Relaxed structures: In2AlGaO6

One point defect at a time was put into In2AlGaO6: Ga vacancy; In-on-Ga antisite; Ga-on-In antisite (site 1 of 2). The perfect cell has 40 atoms. Its lattice was held, and the atoms relaxed.

A neutral Ga vacancy in In2AlGaO6 (R3), 40-atom cell, spin-polarized, relaxed in PBE (VASP):
{"group": "R3", "cell": {"a": 10.581, "c": 13.94}, "sites": [["Al", "3a", 0, 0, 0.1006], ["Al", "9b", 0.0068, 0.5024, 0.0992], ["Ga", "9b", 0.0017, 0.501, 0.8911], ["In", "3a", 0, 0, 0.3842], ["In", "3a", 0, 0, 0.6041], ["In", "9b", 0.0057, 0.5075, 0.3913], ["In", "9b", 0.0163, 0.5057, 0.6051], ["O", "9b", 0.0001, 0.1411, 0.0169], ["O", "9b", 0.0031, 0.8399, 0.4973], ["O", "9b", 0.0079, 0.6401, 0.9984], ["O", "9b", 0.0102, 0.338, 0.5019], ["O", "9b", 0.0227, 0.1983, 0.3356], ["O", "9b", 0.1394, 0.6719, 0.4962], ["O", "9b", 0.1618, 0.1598, 0.1686], ["O", "9b", 0.1721, 0.4727, 0.3381]]}

A neutral In-on-Ga antisite in In2AlGaO6 (R3), 40-atom cell, relaxed in PBE (VASP):
{"group": "R3", "cell": {"a": 10.581, "c": 13.94}, "sites": [["Al", "3a", 0, 0, 0.1026], ["Al", "9b", 0.0034, 0.5028, 0.0994], ["Ga", "9b", 0.1666, 0.8328, 0.2244], ["In", "3a", 0, 0, 0.3913], ["In", "3a", 0, 0, 0.6063], ["In", "3a", 0, 0, 0.8857], ["In", "9b", 0.1666, 0.8322, 0.7242], ["In", "9b", 0.1683, 0.3375, 0.9405], ["O", "9b", 0.0028, 0.6382, 0.0011], ["O", "9b", 0.0044, 0.8387, 0.4988], ["O", "9b", 0.0071, 0.1438, 0.0075], ["O", "9b", 0.0086, 0.3381, 0.5012], ["O", "9b", 0.0298, 0.198, 0.337], ["O", "9b", 0.1468, 0.6679, 0.4978], ["O", "9b", 0.1629, 0.1589, 0.1676], ["O", "9b", 0.1705, 0.4732, 0.3385]]}

A neutral Ga-on-In antisite (site 1 of 2) in In2AlGaO6 (R3), 40-atom cell, relaxed in PBE (VASP):
{"group": "R3", "cell": {"a": 10.581, "c": 13.94}, "sites": [["Al", "3a", 0, 0, 0.0994], ["Al", "9b", 0.0059, 0.5021, 0.0998], ["Ga", "3a", 0, 0, 0.3948], ["Ga", "3a", 0, 0, 0.8905], ["Ga", "9b", 0.1651, 0.8295, 0.2229], ["In", "3a", 0, 0, 0.6078], ["In", "9b", 0.0002, 0.5015, 0.3919], ["In", "9b", 0.167, 0.3385, 0.9421], ["O", "9b", 0.003, 0.6373, 0.0015], ["O", "9b", 0.0033, 0.1396, 0.0025], ["O", "9b", 0.0036, 0.3368, 0.5004], ["O", "9b", 0.0059, 0.8425, 0.4988], ["O", "9b", 0.0245, 0.181, 0.3428], ["O", "9b", 0.1611, 0.6699, 0.4988], ["O", "9b", 0.1647, 0.1609, 0.1654], ["O", "9b", 0.1654, 0.4663, 0.3356]]}
